Computed properties of Na2BaSrBi2 (P-4m2)

Na2BaSrBi2 was built from NaSrAs (F-43m) by replacing 50% of the Sr by Ba in an ordered pattern, then replacing As by Bi.

Method
The geometry is from HSE06 (our DFT code, 420 eV cutoff) under symmetry constraints. Values from r2SCAN (our DFT code), the machine-learned potential PET-OMAD-S and r2SCAN+D3(BJ) (our DFT code) follow a separate relaxation.

Computing times, on virtual CPUs of a shared AMD EPYC server
Method | k-points | One run
HSE06 (our DFT code) | 5×5×4 | 78 s on 2 CPUs
HSE06 (VASP) | 3×3×2 | not given
r2SCAN (our DFT code) | 5×5×4 | 54 s on 1 CPU
r2SCAN+D3(BJ) (our DFT code) | 5×5×4 | 25 s on 1 CPU
HISS (our DFT code) | 3×3×2 | 52 s on 1 CPU
PET-OMAD-S | n/a | under 1 s on 1 CPU
One run is the wall time to compute the 6-atom cell from scratch, at fixed geometry with those k-points, plus any analysis of its bands, orbitals and charges, which differs between methods. Semilocal runs correct the energies, forces and stresses of HSE06 (VASP) and HISS (our DFT code) for a coarse k-mesh, and a single run's time leaves them out.

Spin-orbit coupling is left out of the properties listed below, though the crystal holds Bi.

Structure
{"space_group": "P-4m2 (No. 115)", "abc_angstrom": [5.584, 5.584, 7.896], "angles": [90, 90, 90], "sites": [["Na", "1a", 0, 0, 0], ["Na", "1c", 0.5, 0.5, 0.5], ["Bi", "2g", 0.5, 0, 0.2403], ["Ba", "1d", 0, 0, 0.5], ["Sr", "1b", 0.5, 0.5, 0]]}

Stability
At 0 K, HSE06 finds no imaginary vibration at the zone centre.

Properties
Property | HSE06 | r2SCAN | PET-OMAD-S | r2SCAN+D3(BJ)
Band gap (eV) | 1.14 | 1.06 | n/a | 1.10
Formation energy (eV/atom) | −0.817 | −0.874 | −0.692 | −0.872
Volume per atom (Å³) | 41.04 | 41.09 | 40.06 | 40.19
Mean static permittivity | n/a | n/a | n/a | 10.1
Bulk modulus (GPa) | n/a | n/a | 18 | n/a
Harmonic-mean electron mass (m_e) | n/a | 0.161 | n/a | 0.164

In HSE06 the gap is indirect; the conduction edge is mainly Bi s and Na s. N12 typically makes a semiconductor's gap 0.9 eV too narrow. N12 in the program VASP disagrees on the band gap, giving 0.42 eV. All-electron LDA (VWN) in the program FLEUR disagrees on the band gap, giving 0.52 eV.